Relaxed structures: CdZn3Se4

In CdZn3Se4, every Zn atom was replaced by Mg or Pb. Each began in the structure of CdZn3Se4, and the atoms and the lattice relaxed within its symmetry.

CdZn3Se4 (I-42m), relaxed in r2SCAN (VASP):
{"group": "I-42m", "cell": {"a": 5.788, "c": 11.535}, "sites": [["Cd", "2b", 0, 0, 0.5], ["Se", "8i", 0.236, 0.236, 0.131], ["Zn", "2a", 0, 0, 0], ["Zn", "4d", 0, 0.5, 0.25]]}

CdZn3Se4 (I-42m), relaxed in MS-PBEl (VASP):
{"group": "I-42m", "cell": {"a": 5.824, "c": 11.646}, "sites": [["Cd", "2b", 0, 0, 0.5], ["Se", "8i", 0.2365, 0.2365, 0.1308], ["Zn", "2a", 0, 0, 0], ["Zn", "4d", 0, 0.5, 0.25]]}

CdZn3Se4 (I-42m), relaxed in B3PW91 (VASP):
{"group": "I-42m", "cell": {"a": 5.823, "c": 11.614}, "sites": [["Cd", "2b", 0, 0, 0.5], ["Se", "8i", 0.2369, 0.2369, 0.1306], ["Zn", "2a", 0, 0, 0], ["Zn", "4d", 0, 0.5, 0.25]]}

CdZn3Se4 (I-42m), relaxed in optB88-vdW (SIESTA):
{"group": "I-42m", "cell": {"a": 5.881, "c": 11.708}, "sites": [["Cd", "2b", 0, 0, 0.5], ["Se", "8i", 0.2375, 0.2375, 0.1305], ["Zn", "2a", 0, 0, 0], ["Zn", "4d", 0, 0.5, 0.25]]}

CdMg3Se4 (I-42m), relaxed in PBEsol (VASP):
{"group": "I-42m", "cell": {"a": 5.973, "c": 11.945}, "sites": [["Cd", "2b", 0, 0, 0.5], ["Mg", "2a", 0, 0, 0], ["Mg", "4d", 0, 0.5, 0.25], ["Se", "8i", 0.2447, 0.2447, 0.1275]]}

CdMg3Se4 (I-42m), relaxed in r2SCAN (VASP):
{"group": "I-42m", "cell": {"a": 5.987, "c": 11.967}, "sites": [["Cd", "2b", 0, 0, 0.5], ["Mg", "2a", 0, 0, 0], ["Mg", "4d", 0, 0.5, 0.25], ["Se", "8i", 0.2431, 0.2431, 0.1281]]}

CdMg3Se4 (I-42m), relaxed in MS-PBEl (VASP):
{"group": "I-42m", "cell": {"a": 6.04, "c": 12.078}, "sites": [["Cd", "2b", 0, 0, 0.5], ["Mg", "2a", 0, 0, 0], ["Mg", "4d", 0, 0.5, 0.25], ["Se", "8i", 0.244, 0.244, 0.1277]]}

CdMg3Se4 (I-42m), relaxed in HSE06 (VASP):
{"group": "I-42m", "cell": {"a": 5.993, "c": 11.989}, "sites": [["Cd", "2b", 0, 0, 0.5], ["Mg", "2a", 0, 0, 0], ["Mg", "4d", 0, 0.5, 0.25], ["Se", "8i", 0.2434, 0.2434, 0.128]]}

CdPb3Se4 (I-42m), unstable to distortion according to a learned potential, relaxed in r2SCAN (VASP):
{"group": "I-42m", "cell": {"a": 6.669, "c": 13.331}, "sites": [["Cd", "2b", 0, 0, 0.5], ["Pb", "2a", 0, 0, 0], ["Pb", "4d", 0, 0.5, 0.25], ["Se", "8i", 0.2319, 0.2319, 0.6167]]}

CdPb3Se4 (I-42m), unstable to distortion according to a learned potential, relaxed in MS-PBEl (VASP):
{"group": "I-42m", "cell": {"a": 6.701, "c": 13.43}, "sites": [["Cd", "2b", 0, 0, 0.5], ["Pb", "2a", 0, 0, 0], ["Pb", "4d", 0, 0.5, 0.25], ["Se", "8i", 0.2324, 0.2324, 0.6169]]}

CdPb3Se4 (I-42m), unstable to distortion according to a learned potential, relaxed in B3PW91 (VASP):
{"group": "I-42m", "cell": {"a": 6.697, "c": 13.372}, "sites": [["Cd", "2b", 0, 0, 0.5], ["Pb", "2a", 0, 0, 0], ["Pb", "4d", 0, 0.5, 0.25], ["Se", "8i", 0.2324, 0.2324, 0.617]]}

CdPb3Se4 (I-42m), unstable to distortion according to a learned potential, relaxed in HSE06 (VASP):
{"group": "I-42m", "cell": {"a": 6.668, "c": 13.387}, "sites": [["Cd", "2b", 0, 0, 0.5], ["Pb", "2a", 0, 0, 0], ["Pb", "4d", 0, 0.5, 0.25], ["Se", "8i", 0.2323, 0.2323, 0.617]]}

CdPb3Se4 (I-42m), unstable to distortion according to a learned potential, relaxed in optB88-vdW (SIESTA):
{"group": "I-42m", "cell": {"a": 6.725, "c": 13.506}, "sites": [["Cd", "2b", 0, 0, 0.5], ["Pb", "2a", 0, 0, 0], ["Pb", "4d", 0, 0.5, 0.25], ["Se", "8i", 0.2321, 0.2321, 0.6169]]}
